Relaxed structures: VNi2Al3

One point defect at a time was put into VNi2Al3: Al vacancy (14-fold site); Al vacancy (13-fold site); N interstitial. The perfect cell has 24 atoms. Its lattice was held, and the atoms relaxed.

VNi2Al3 (P4/mmm), relaxed in PBEsol (VASP):
{"group": "P4/mmm", "cell": {"a": 2.772, "c": 9.732}, "sites": [["Al", "1d", 0.5, 0.5, 0.5], ["Al", "2h", 0.5, 0.5, 0.1918], ["Ni", "2g", 0, 0, 0.3452], ["V", "1a", 0, 0, 0]]}

VNi2Al3 (P4/mmm), relaxed in vdW-DF2 (VASP):
{"group": "P4/mmm", "cell": {"a": 2.825, "c": 10.033}, "sites": [["Al", "1d", 0.5, 0.5, 0.5], ["Al", "2h", 0.5, 0.5, 0.1899], ["Ni", "2g", 0, 0, 0.3445], ["V", "1a", 0, 0, 0]]}

A neutral Al vacancy (14-fold site) in VNi2Al3 (P4/mmm), 24-atom cell, relaxed in r2SCAN (VASP):
{"group": "I4/mmm", "cell": {"a": 5.555, "c": 19.458}, "sites": [["Al", "2a", 0, 0, 0], ["Al", "4c", 0, 0.5, 0], ["Al", "4e", 0, 0, 0.1513], ["Al", "4e", 0, 0, 0.3472], ["Al", "8g", 0, 0.5, 0.1527], ["Ni", "16m", 0.248, 0.248, 0.4244], ["V", "8f", 0.25, 0.25, 0.25]]}

A neutral Al vacancy (14-fold site) in VNi2Al3 (P4/mmm), 24-atom cell, relaxed in PBEsol (VASP):
{"group": "I4/mmm", "cell": {"a": 5.545, "c": 19.463}, "sites": [["Al", "2a", 0, 0, 0], ["Al", "4c", 0, 0.5, 0], ["Al", "4e", 0, 0, 0.1517], ["Al", "4e", 0, 0, 0.3468], ["Al", "8g", 0, 0.5, 0.1532], ["Ni", "16m", 0.2476, 0.2476, 0.4242], ["V", "8f", 0.25, 0.25, 0.25]]}

A neutral Al vacancy (14-fold site) in VNi2Al3 (P4/mmm), 24-atom cell, relaxed in vdW-DF2 (VASP):
{"group": "I4/mmm", "cell": {"a": 5.65, "c": 20.066}, "sites": [["Al", "2a", 0, 0, 0], ["Al", "4c", 0, 0.5, 0], ["Al", "4e", 0, 0, 0.1533], ["Al", "4e", 0, 0, 0.3463], ["Al", "8g", 0, 0.5, 0.1545], ["Ni", "16m", 0.2493, 0.2493, 0.4231], ["V", "8f", 0.25, 0.25, 0.25]]}

A neutral Al vacancy (13-fold site) in VNi2Al3 (P4/mmm), 24-atom cell, relaxed in r2SCAN (VASP):
{"group": "I4mm", "cell": {"a": 5.555, "c": 19.458}, "sites": [["Al", "2a", 0, 0, 0.1545], ["Al", "2a", 0, 0, 0.5], ["Al", "2a", 0, 0, 0.6546], ["Al", "2a", 0, 0, 0.8473], ["Al", "2a", 0, 0, 0.9965], ["Al", "4b", 0, 0.5, 0.1545], ["Al", "4b", 0, 0.5, 0.3474], ["Al", "4b", 0, 0.5, 0.4989], ["Ni", "8c", 0.2447, 0.2447, 0.4215], ["Ni", "8c", 0.2488, 0.2488, 0.0765], ["V", "8c", 0.2451, 0.2451, 0.2521]]}

A neutral Al vacancy (13-fold site) in VNi2Al3 (P4/mmm), 24-atom cell, relaxed in PBEsol (VASP):
{"group": "I4mm", "cell": {"a": 5.545, "c": 19.463}, "sites": [["Al", "2a", 0, 0, 0.1548], ["Al", "2a", 0, 0, 0.4998], ["Al", "2a", 0, 0, 0.6559], ["Al", "2a", 0, 0, 0.8465], ["Al", "2a", 0, 0, 0.9964], ["Al", "4b", 0, 0.5, 0.1553], ["Al", "4b", 0, 0.5, 0.3468], ["Al", "4b", 0, 0.5, 0.4989], ["Ni", "8c", 0.2444, 0.2444, 0.421], ["Ni", "8c", 0.249, 0.249, 0.0769], ["V", "8c", 0.2442, 0.2442, 0.2519]]}

A neutral Al vacancy (13-fold site) in VNi2Al3 (P4/mmm), 24-atom cell, relaxed in vdW-DF2 (VASP):
{"group": "I4mm", "cell": {"a": 5.65, "c": 20.066}, "sites": [["Al", "2a", 0, 0, 0.1562], ["Al", "2a", 0, 0, 0.4993], ["Al", "2a", 0, 0, 0.656], ["Al", "2a", 0, 0, 0.8455], ["Al", "2a", 0, 0, 0.9967], ["Al", "4b", 0, 0.5, 0.1559], ["Al", "4b", 0, 0.5, 0.3459], ["Al", "4b", 0, 0.5, 0.499], ["Ni", "8c", 0.246, 0.246, 0.4211], ["Ni", "8c", 0.2491, 0.2491, 0.0774], ["V", "8c", 0.2458, 0.2458, 0.2514]]}

A neutral N interstitial in VNi2Al3 (P4/mmm), 24-atom cell, relaxed in r2SCAN (VASP):
{"group": "I4/mmm", "cell": {"a": 5.555, "c": 19.458}, "sites": [["Al", "4d", 0, 0.5, 0.25], ["Al", "4e", 0, 0, 0.098], ["Al", "4e", 0, 0, 0.249], ["Al", "4e", 0, 0, 0.4], ["Al", "8g", 0, 0.5, 0.0971], ["N", "2b", 0, 0, 0.5], ["Ni", "16m", 0.2493, 0.2493, 0.3277], ["V", "8h", 0.2407, 0.2407, 0]]}

A neutral N interstitial in VNi2Al3 (P4/mmm), 24-atom cell, relaxed in PBEsol (VASP):
{"group": "I4/mmm", "cell": {"a": 5.545, "c": 19.463}, "sites": [["Al", "4d", 0, 0.5, 0.25], ["Al", "4e", 0, 0, 0.0965], ["Al", "4e", 0, 0, 0.2494], ["Al", "4e", 0, 0, 0.3993], ["Al", "8g", 0, 0.5, 0.0959], ["N", "2b", 0, 0, 0.5], ["Ni", "16m", 0.2497, 0.2497, 0.1722], ["V", "8h", 0.244, 0.244, 0]]}

A neutral N interstitial in VNi2Al3 (P4/mmm), 24-atom cell, relaxed in vdW-DF2 (VASP):
{"group": "I4/mmm", "cell": {"a": 5.65, "c": 20.066}, "sites": [["Al", "4d", 0, 0.5, 0.25], ["Al", "4e", 0, 0, 0.0968], ["Al", "4e", 0, 0, 0.2488], ["Al", "4e", 0, 0, 0.4012], ["Al", "8g", 0, 0.5, 0.0956], ["N", "2b", 0, 0, 0.5], ["Ni", "16m", 0.2492, 0.2492, 0.3285], ["V", "8h", 0.2393, 0.2393, 0]]}
